Relaxed structures: Pd2Ge

Hydrostatic pressure was applied to Pd2Ge. The atoms and the lattice relaxed at each pressure.

Pd2Ge (P63/mmc), unstable to distortion according to a learned potential, relaxed in revPBE (SIESTA):
{"group": "P6_3/mmc", "cell": {"a": 4.387, "c": 5.679}, "sites": [["Ge", "2c", "1/3", "2/3", 0.25], ["Pd", "2a", 0, 0, 0], ["Pd", "2d", "1/3", "2/3", 0.75]]}

Pd2Ge (P63/mmc), at 3 GPa, relaxed in PBE (VASP):
{"group": "P6_3/mmc", "cell": {"a": 4.303, "c": 5.627}, "sites": [["Ge", "2c", "1/3", "2/3", 0.25], ["Pd", "2a", 0, 0, 0], ["Pd", "2d", "1/3", "2/3", 0.75]]}

Pd2Ge (P63/mmc), at 3 GPa, relaxed in revPBE (SIESTA):
{"group": "P6_3/mmc", "cell": {"a": 4.359, "c": 5.633}, "sites": [["Ge", "2c", "1/3", "2/3", 0.25], ["Pd", "2a", 0, 0, 0], ["Pd", "2d", "1/3", "2/3", 0.75]]}

Pd2Ge (P63/mmc), at 6 GPa, relaxed in PBE (VASP):
{"group": "P6_3/mmc", "cell": {"a": 4.286, "c": 5.573}, "sites": [["Ge", "2c", "1/3", "2/3", 0.25], ["Pd", "2a", 0, 0, 0], ["Pd", "2d", "1/3", "2/3", 0.75]]}

Pd2Ge (P63/mmc), at 6 GPa, relaxed in revPBE (SIESTA):
{"group": "P6_3/mmc", "cell": {"a": 4.339, "c": 5.58}, "sites": [["Ge", "2c", "1/3", "2/3", 0.25], ["Pd", "2a", 0, 0, 0], ["Pd", "2d", "1/3", "2/3", 0.75]]}

Pd2Ge (P63/mmc), at 12 GPa, relaxed in PBE (VASP):
{"group": "P6_3/mmc", "cell": {"a": 4.254, "c": 5.486}, "sites": [["Ge", "2c", "1/3", "2/3", 0.25], ["Pd", "2a", 0, 0, 0], ["Pd", "2d", "1/3", "2/3", 0.75]]}

Pd2Ge (P63/mmc), at 12 GPa, relaxed in revPBE (SIESTA):
{"group": "P6_3/mmc", "cell": {"a": 4.299, "c": 5.492}, "sites": [["Ge", "2c", "1/3", "2/3", 0.25], ["Pd", "2a", 0, 0, 0], ["Pd", "2d", "1/3", "2/3", 0.75]]}
